Computed properties of SrHg2Si2 (Imm2)

The starting structure is that of BaAl4 (I4/mmm), with Ba replaced by Sr and Al replaced by equal parts of Hg and Si in one ordered arrangement.

We optimised the atoms and lattice with plane-wave PBE in VASP, keeping the symmetry. For comparison we relaxed it with the machine-learned potential SevenNet-l3i5.

Computing times, on virtual CPUs of a shared server
Method | k-points | One run
PBE (VASP) | 9×9×9 | 3.1 min on 2 CPUs
SevenNet-l3i5 | n/a | under 1 s on 1 CPU
One run is the wall time to compute the 5-atom cell from scratch, at fixed geometry with those k-points, plus any analysis of its bands, orbitals and charges, which differs between methods.

The density of states is a broadened average over interpolated bands, and can be 20% or more from the value at the Fermi level itself.

The crystal is orthorhombic (Imm2). Its primitive cell in extended XYZ format, in Å:
5
Lattice="-4.0618 0 0 0 -5.2308 0 -2.0309 2.6154 5.628" pbc="T T T"
Si -4.062 -2.615 2.915
Si -2.031 -2.615 1.541
Sr -2.031 -2.615 5.459
Hg -2.031 0 2.443
Hg -4.062 0 4.526

Property | Method and value
Formation energy (eV/atom) | PBE gives −0.113, SevenNet-l3i5 gives −0.147
Volume per atom (Å³) | PBE gives 23.91, SevenNet-l3i5 gives 23.34
Density of states at E_F (states/eV per atom) | PBE gives 0.31

It has no band gap in PBE.

At 0 K, SevenNet-l3i5 finds it unstable, with imaginary vibration at the zone centre (down to 56i cm⁻¹).